Ba3CoO6 (C2/m)

Ba3CoO6 was built from Ba3IrO6 (C2/m) by replacing Ir by Co.

How was it computed?
Our DFT code relaxed the cell in r2SCAN, with our DFT code's soft PAW datasets, plane waves to 500 eV, Gaussian smearing of 0.1 eV. That geometry also served for PBEsol+SOC (VASP). A copy was also relaxed with PBEsol (our DFT code).

Computing times, on virtual CPUs of a shared AMD EPYC server
Method | k-points | One run
r2SCAN (our DFT code) | 7×7×6 | 3.5 min on 1 CPU
PBEsol (our DFT code) | 7×7×6 | 1.9 min on 1 CPU
PBEsol+SOC (VASP) | 7×7×6 | not given
r2SCAN (our DFT code, second run) | 7×7×6 | 1.8 min on 1 CPU
HSE06 (our DFT code) | 7×7×6 | 2.2 min on 12 CPUs
HSE12s (our DFT code) | 7×7×6 | 2.3 min on 12 CPUs
One run is the wall time to compute the 10-atom cell from scratch, at fixed geometry with those k-points, plus any analysis of its bands, orbitals and charges, which differs between methods.

r2SCAN tends to overstate a metal's moments. r2SCAN often misses the gap of magnetic compounds like this one. The density of states is a broadened average over interpolated bands, and can be 20% or more from the value at the Fermi level itself. Bulk Ba3CoO6 was computed with parallel spins. At its relaxed geometry under PBEsol, the lower of two antiparallel starts ends about 30 meV per magnetic atom higher, and no other order was tried.

Where are the atoms?
The crystal is monoclinic, C2/m (No. 12), with a = 10.233 Å, b = 5.938 Å, c = 6.243 Å, β = 123.6°. Its sites are O 4i (0.2985, 0, 0.236), 8j (0.0421, 0.278, 0.335); Ba 2a (0, 0, 0), 4i (0.2388, 0, 0.724); Co 2d (0, 1/2, 1/2).

What is known of its stability?
At 0 K, r2SCAN finds no imaginary vibration at the zone centre, though PBEsol finds almost no stiffness against one strain.

What does the calculation predict?
Formation energy (eV/atom): r2SCAN gives −2.034, PBEsol gives −1.922
Spin moment per atom (μB): r2SCAN gives 0.30, PBEsol gives 0.30, PBEsol+SOC gives 0.30
Volume per atom (Å³): r2SCAN gives 15.80, PBEsol gives 15.35
Density of states at E_F (states/eV per atom): r2SCAN gives 0.39, PBEsol gives 0.61, PBEsol+SOC gives 0.68
Highest phonon at Γ (cm⁻¹): r2SCAN gives 653, PBEsol gives 641

It has no band gap in r2SCAN, and the states at the Fermi level are mainly O p and Co d. PBEsol+DMFT in the program w2dynamics has no result, as its self-consistent loop didn't settle.